Relaxed structures: AgNi4Sn

In AgNi4Sn, a fraction x of the Ni atoms was replaced by Au. Every composition used one cell of 6 atoms with 4 of these sites, and the atoms and the lattice relaxed.

AgNi4Sn (F-43m), relaxed in WC (GPAW):
{"group": "F-43m", "cell": {"a": 6.791}, "sites": [["Ag", "4a", 0, 0, 0], ["Ni", "16e", 0.1251, 0.1251, 0.6251], ["Sn", "4c", 0.25, 0.25, 0.25]]}

AgNi4Sn (F-43m), relaxed in r2SCAN+rVV10 (our DFT code):
{"group": "F-43m", "cell": {"a": 6.772}, "sites": [["Ag", "4a", 0, 0, 0], ["Ni", "16e", 0.1251, 0.1251, 0.6251], ["Sn", "4c", 0.25, 0.25, 0.25]]}

AgNi3AuSn (R3m), unstable to distortion according to a learned potential, relaxed in PBEsol (our DFT code):
{"group": "R3m", "cell": {"a": 4.858, "c": 12.838}, "sites": [["Ag", "3a", 0, 0, 0.003], ["Au", "3a", 0, 0, 0.6313], ["Ni", "9b", 0.001, 0.5005, 0.1291], ["Sn", "3a", 0, 0, 0.2283]]}

AgNi3AuSn (R3m), unstable to distortion according to a learned potential, relaxed in r2SCAN+rVV10 (our DFT code):
{"group": "R3m", "cell": {"a": 4.843, "c": 13.008}, "sites": [["Ag", "3a", 0, 0, 0.0026], ["Au", "3a", 0, 0, 0.6329], ["Ni", "9b", 0.0011, 0.5005, 0.1303], ["Sn", "3a", 0, 0, 0.2235]]}

AgNi3AuSn (R3m), unstable to distortion according to a learned potential, relaxed in HSE06 (our DFT code):
{"group": "R3m", "cell": {"a": 4.848, "c": 13.277}, "sites": [["Ag", "3a", 0, 0, 0.001], ["Au", "3a", 0, 0, 0.6347], ["Ni", "9b", 0.0013, 0.5006, 0.1322], ["Sn", "3a", 0, 0, 0.2177]]}

AgNi2Au2Sn (Imm2), unstable to distortion according to a learned potential, relaxed in PBEsol (our DFT code):
{"group": "Imm2", "cell": {"a": 5.092, "b": 5.486, "c": 6.922}, "sites": [["Ag", "2a", 0, 0, 0.0114], ["Au", "4d", 0, 0.2535, 0.6285], ["Ni", "4c", 0.2486, 0, 0.3795], ["Sn", "2b", 0, 0.5, 0.2225]]}

AgNi2Au2Sn (Imm2), unstable to distortion according to a learned potential, relaxed in WC (GPAW):
{"group": "Imm2", "cell": {"a": 5.081, "b": 5.589, "c": 6.915}, "sites": [["Ag", "2a", 0, 0, 0.0126], ["Au", "4d", 0, 0.2539, 0.6286], ["Ni", "4c", 0.2482, 0, 0.3797], ["Sn", "2b", 0, 0.5, 0.2207]]}

AgNi2Au2Sn (Imm2), unstable to distortion according to a learned potential, relaxed in rMS-RPBEl (VASP):
{"group": "Imm2", "cell": {"a": 5.117, "b": 5.458, "c": 7.0}, "sites": [["Ag", "2a", 0, 0, 0.0116], ["Au", "4d", 0, 0.2529, 0.6285], ["Ni", "4c", 0.249, 0, 0.3791], ["Sn", "2b", 0, 0.5, 0.223]]}

AgNi2Au2Sn (Imm2), unstable to distortion according to a learned potential, relaxed in r2SCAN+rVV10 (our DFT code):
{"group": "Imm2", "cell": {"a": 5.091, "b": 5.544, "c": 6.907}, "sites": [["Ag", "2a", 0, 0, 0.0126], ["Au", "4d", 0, 0.2541, 0.6295], ["Ni", "4c", 0.2477, 0, 0.3804], ["Sn", "2b", 0, 0.5, 0.2177]]}

AgNi2Au2Sn (Imm2), unstable to distortion according to a learned potential, relaxed in HSE06 (our DFT code):
{"group": "Imm2", "cell": {"a": 5.13, "b": 5.634, "c": 6.894}, "sites": [["Ag", "2a", 0, 0, 0.0129], ["Au", "4d", 0, 0.2549, 0.6297], ["Ni", "4c", 0.2482, 0, 0.3825], ["Sn", "2b", 0, 0.5, 0.2126]]}

AgNiAu3Sn (R3m), unstable to distortion according to a learned potential, relaxed in PBEsol (our DFT code):
{"group": "R3m", "cell": {"a": 5.425, "c": 12.436}, "sites": [["Ag", "3a", 0, 0, 0.9989], ["Au", "9b", 0.1675, 0.3349, 0.4574], ["Ni", "3a", 0, 0, 0.6237], ["Sn", "3a", 0, 0, 0.2551]]}

AgNiAu3Sn (R3m), unstable to distortion according to a learned potential, relaxed in r2SCAN+rVV10 (our DFT code):
{"group": "R3m", "cell": {"a": 5.447, "c": 12.455}, "sites": [["Ag", "3a", 0, 0, 0.0017], ["Au", "9b", 0.0019, 0.501, 0.8764], ["Ni", "3a", 0, 0, 0.3772], ["Sn", "3a", 0, 0, 0.7419]]}

AgNiAu3Sn (R3m), unstable to distortion according to a learned potential, relaxed in HSE06 (our DFT code):
{"group": "R3m", "cell": {"a": 5.494, "c": 12.514}, "sites": [["Ag", "3a", 0, 0, 0.0013], ["Au", "9b", 0.0018, 0.5009, 0.8764], ["Ni", "3a", 0, 0, 0.3772], ["Sn", "3a", 0, 0, 0.7424]]}

AgAu4Sn (F-43m), unstable to distortion according to a learned potential, relaxed in r2SCAN (our DFT code):
{"group": "F-43m", "cell": {"a": 7.798}, "sites": [["Ag", "4a", 0, 0, 0], ["Au", "16e", 0.1253, 0.1253, 0.6253], ["Sn", "4c", 0.25, 0.25, 0.25]]}

AgAu4Sn (F-43m), unstable to distortion according to a learned potential, relaxed in WC (GPAW):
{"group": "F-43m", "cell": {"a": 7.774}, "sites": [["Ag", "4a", 0, 0, 0], ["Au", "16e", 0.1253, 0.1253, 0.6253], ["Sn", "4c", 0.25, 0.25, 0.25]]}

AgAu4Sn (F-43m), unstable to distortion according to a learned potential, relaxed in r2SCAN+rVV10 (our DFT code):
{"group": "F-43m", "cell": {"a": 7.751}, "sites": [["Ag", "4a", 0, 0, 0], ["Au", "16e", 0.1253, 0.1253, 0.6253], ["Sn", "4c", 0.25, 0.25, 0.25]]}
